Relaxed structures: ScSnO2

In ScSnO2, one Sn atom in 7 was replaced by Mn or As. All runs used one cell of 28 atoms, in which the atoms and the lattice relaxed.

ScSnO2 (R-3m), relaxed in r2SCAN+rVV10:
{"group": "R-3m", "cell": {"a": 3.194, "c": 20.009}, "sites": [["O", "6c", 0, 0, 0.3857], ["Sc", "3a", 0, 0, 0], ["Sn", "3b", 0, 0, 0.5]]}

ScSnO2 (R-3m), relaxed in HSE06:
{"group": "R-3m", "cell": {"a": 3.204, "c": 20.04}, "sites": [["O", "6c", 0, 0, 0.3853], ["Sc", "3a", 0, 0, 0], ["Sn", "3b", 0, 0, 0.5]]}

Mn substituting for Sn in ScSnO2 (R-3m), 1 in 7, spin-polarized, relaxed in r2SCAN:
{"group": "R-3", "cell": {"a": 8.434, "c": 19.768}, "sites": [["Mn", "3a", 0, 0, 0], ["O", "6c", 0, 0, 0.1023], ["O", "18f", 0.0426, 0.8063, 0.5524], ["O", "18f", 0.0453, 0.8148, 0.7831], ["Sc", "3b", 0, 0, 0.5], ["Sc", "18f", 0.0475, 0.8097, 0.1628], ["Sn", "18f", 0.0497, 0.807, 0.667]]}

Mn substituting for Sn in ScSnO2 (R-3m), 1 in 7, spin-polarized, relaxed in PBEsol:
{"group": "R-3", "cell": {"a": 8.388, "c": 19.68}, "sites": [["Mn", "3a", 0, 0, 0], ["O", "6c", 0, 0, 0.1], ["O", "18f", 0.0415, 0.8053, 0.5522], ["O", "18f", 0.0451, 0.8158, 0.7836], ["Sc", "3b", 0, 0, 0.5], ["Sc", "18f", 0.0476, 0.8092, 0.1621], ["Sn", "18f", 0.0516, 0.8074, 0.6674]]}

Mn substituting for Sn in ScSnO2 (R-3m), 1 in 7, spin-polarized, relaxed in r2SCAN+rVV10:
{"group": "R-3", "cell": {"a": 8.405, "c": 19.716}, "sites": [["Mn", "3b", 0, 0, 0.5], ["O", "6c", 0, 0, 0.3977], ["O", "18f", 0.0422, 0.2362, 0.0526], ["O", "18f", 0.0454, 0.2304, 0.2829], ["Sc", "3a", 0, 0, 0], ["Sc", "18f", 0.0476, 0.2377, 0.6626], ["Sn", "18f", 0.0497, 0.2429, 0.1671]]}

Mn substituting for Sn in ScSnO2 (R-3m), 1 in 7, spin-polarized, relaxed in HSE06:
{"group": "R-3", "cell": {"a": 8.442, "c": 19.774}, "sites": [["Mn", "3b", 0, 0, 0.5], ["O", "6c", 0, 0, 0.3959], ["O", "18f", 0.0431, 0.2362, 0.0523], ["O", "18f", 0.0453, 0.2313, 0.2831], ["Sc", "3a", 0, 0, 0], ["Sc", "18f", 0.0474, 0.2375, 0.6632], ["Sn", "18f", 0.0469, 0.2408, 0.1668]]}

As substituting for Sn in ScSnO2 (R-3m), 1 in 7, relaxed in r2SCAN:
{"group": "R-3", "cell": {"a": 8.459, "c": 19.935}, "sites": [["As", "3b", 0, 0, 0.5], ["O", "6c", 0, 0, 0.3904], ["O", "18f", 0.0464, 0.2379, 0.0522], ["O", "18f", 0.0472, 0.2355, 0.2819], ["Sc", "3a", 0, 0, 0], ["Sc", "18f", 0.0474, 0.238, 0.6651], ["Sn", "18f", 0.0522, 0.2417, 0.1668]]}

As substituting for Sn in ScSnO2 (R-3m), 1 in 7, relaxed in PBEsol:
{"group": "R-3", "cell": {"a": 8.42, "c": 19.878}, "sites": [["As", "3b", 0, 0, 0.5], ["O", "6c", 0, 0, 0.391], ["O", "18f", 0.0459, 0.2378, 0.0521], ["O", "18f", 0.0471, 0.235, 0.2821], ["Sc", "3a", 0, 0, 0], ["Sc", "18f", 0.0475, 0.2381, 0.6649], ["Sn", "18f", 0.0525, 0.242, 0.1669]]}

As substituting for Sn in ScSnO2 (R-3m), 1 in 7, relaxed in r2SCAN+rVV10:
{"group": "R-3", "cell": {"a": 8.431, "c": 19.883}, "sites": [["As", "3b", 0, 0, 0.5], ["O", "6c", 0, 0, 0.3906], ["O", "18f", 0.0462, 0.2379, 0.0524], ["O", "18f", 0.0472, 0.2354, 0.2817], ["Sc", "3a", 0, 0, 0], ["Sc", "18f", 0.0475, 0.238, 0.6651], ["Sn", "18f", 0.0518, 0.2413, 0.1669]]}

As substituting for Sn in ScSnO2 (R-3m), 1 in 7, relaxed in HSE06:
{"group": "R-3", "cell": {"a": 8.456, "c": 19.908}, "sites": [["As", "3b", 0, 0, 0.5], ["O", "6c", 0, 0, 0.3905], ["O", "18f", 0.0466, 0.238, 0.0521], ["O", "18f", 0.0472, 0.2355, 0.2821], ["Sc", "3a", 0, 0, 0], ["Sc", "18f", 0.0474, 0.2379, 0.6651], ["Sn", "18f", 0.0533, 0.2426, 0.1668]]}
